Relaxed structures: PdNi7Si8

Biaxial strain was applied to PdNi7Si8 in the (001) plane. Positive strain is tensile. Indices refer to the conventional cell of the ordered crystal (Cm). The atoms and the rest of the lattice relaxed, so that the only stress is the imposed one.

PdNi7Si8 (Cm), relaxed in r2SCAN (VASP):
{"group": "Cm", "cell": {"a": 10.376, "b": 6.699, "c": 7.672, "beta": 132.46}, "sites": [["Ni", "2a", 0.284, 0.5, 0.3103], ["Ni", "2a", 0.471, 0.5, 0.1881], ["Ni", "2a", 0.4731, 0, 0.1884], ["Ni", "4b", 0.2755, 0.2559, 0.8102], ["Ni", "4b", 0.4683, 0.2519, 0.6926], ["Pd", "2a", 0.2835, 0, 0.3125], ["Si", "2a", 0.1726, 0, 0.9058], ["Si", "2a", 0.1739, 0.5, 0.9203], ["Si", "2a", 0.2558, 0.5, 0.579], ["Si", "2a", 0.2582, 0, 0.5961], ["Si", "4b", 0.0012, 0.2445, 0.4236], ["Si", "4b", 0.069, 0.2586, 0.0733]]}

PdNi7Si8 (Cm), -1% biaxial strain in the (001) plane, relaxed in PBEsol (VASP):
{"group": "Cm", "cell": {"a": 10.256, "b": 6.639, "c": 7.638, "beta": 132.07}, "sites": [["Ni", "2a", 0.2851, 0.5, 0.3108], ["Ni", "2a", 0.4711, 0.5, 0.1864], ["Ni", "2a", 0.4731, 0, 0.1875], ["Ni", "4b", 0.2751, 0.2565, 0.8111], ["Ni", "4b", 0.4667, 0.2521, 0.6911], ["Pd", "2a", 0.2851, 0, 0.3142], ["Si", "2a", 0.1723, 0, 0.9061], ["Si", "2a", 0.1732, 0.5, 0.9194], ["Si", "2a", 0.2558, 0.5, 0.5791], ["Si", "2a", 0.2604, 0, 0.5987], ["Si", "4b", 0.0008, 0.2439, 0.4227], ["Si", "4b", 0.0694, 0.2576, 0.0741]]}

PdNi7Si8 (Cm), -2% biaxial strain in the (001) plane, relaxed in PBEsol (VASP):
{"group": "Cm", "cell": {"a": 10.153, "b": 6.572, "c": 7.65, "beta": 131.44}, "sites": [["Ni", "2a", 0.0263, 0.5, 0.8116], ["Ni", "2a", 0.0291, 0, 0.8132], ["Ni", "2a", 0.2159, 0, 0.6909], ["Ni", "4b", 0.033, 0.2477, 0.3083], ["Ni", "4b", 0.2254, 0.2424, 0.1899], ["Pd", "2a", 0.2151, 0.5, 0.6858], ["Si", "2a", 0.2392, 0.5, 0.4014], ["Si", "2a", 0.2455, 0, 0.4238], ["Si", "2a", 0.3261, 0.5, 0.0914], ["Si", "2a", 0.3262, 0, 0.0788], ["Si", "4b", 0.4318, 0.2431, 0.928], ["Si", "4b", 0.498, 0.2565, 0.5752]]}

PdNi7Si8 (Cm), -3% biaxial strain in the (001) plane, relaxed in PBEsol (VASP):
{"group": "Cm", "cell": {"a": 10.049, "b": 6.505, "c": 7.668, "beta": 130.78}, "sites": [["Ni", "2a", 0.2829, 0.5, 0.3068], ["Ni", "2a", 0.4705, 0.5, 0.1872], ["Ni", "2a", 0.4746, 0, 0.1898], ["Ni", "4b", 0.274, 0.2591, 0.8087], ["Ni", "4b", 0.4675, 0.2527, 0.6926], ["Pd", "2a", 0.2846, 0, 0.3142], ["Si", "2a", 0.1743, 0.5, 0.923], ["Si", "2a", 0.176, 0, 0.9113], ["Si", "2a", 0.253, 0.5, 0.5728], ["Si", "2a", 0.2614, 0, 0.5987], ["Si", "4b", 0.0031, 0.243, 0.4269], ["Si", "4b", 0.0668, 0.256, 0.0699]]}

PdNi7Si8 (Cm), -3% biaxial strain in the (001) plane, relaxed in r2SCAN (VASP):
{"group": "Cm", "cell": {"a": 10.064, "b": 6.496, "c": 7.704, "beta": 130.62}, "sites": [["Ni", "2a", 0.0247, 0.5, 0.8084], ["Ni", "2a", 0.0293, 0, 0.8108], ["Ni", "2a", 0.2185, 0, 0.6949], ["Ni", "4b", 0.0311, 0.2474, 0.3056], ["Ni", "4b", 0.2263, 0.2407, 0.1929], ["Pd", "2a", 0.2168, 0.5, 0.6877], ["Si", "2a", 0.2402, 0.5, 0.4039], ["Si", "2a", 0.2481, 0, 0.4293], ["Si", "2a", 0.3227, 0.5, 0.0872], ["Si", "2a", 0.3245, 0, 0.0748], ["Si", "4b", 0.4346, 0.2436, 0.9324], ["Si", "4b", 0.4957, 0.2571, 0.5706]]}

PdNi7Si8 (Cm), -3% biaxial strain in the (001) plane, other dimensions held, relaxed in PBEsol (VASP):
{"group": "Cm", "cell": {"a": 10.049, "b": 6.505, "c": 7.526, "beta": 131.79}, "sites": [["Ni", "2a", 0.0272, 0.5, 0.814], ["Ni", "2a", 0.0289, 0, 0.8153], ["Ni", "2a", 0.2137, 0, 0.6881], ["Ni", "4b", 0.035, 0.2474, 0.3107], ["Ni", "4b", 0.2249, 0.2425, 0.1873], ["Pd", "2a", 0.2134, 0.5, 0.684], ["Si", "2a", 0.2391, 0.5, 0.3993], ["Si", "2a", 0.2459, 0, 0.4222], ["Si", "2a", 0.328, 0, 0.0805], ["Si", "2a", 0.3284, 0.5, 0.0932], ["Si", "4b", 0.43, 0.2426, 0.9267], ["Si", "4b", 0.4977, 0.2567, 0.5769]]}
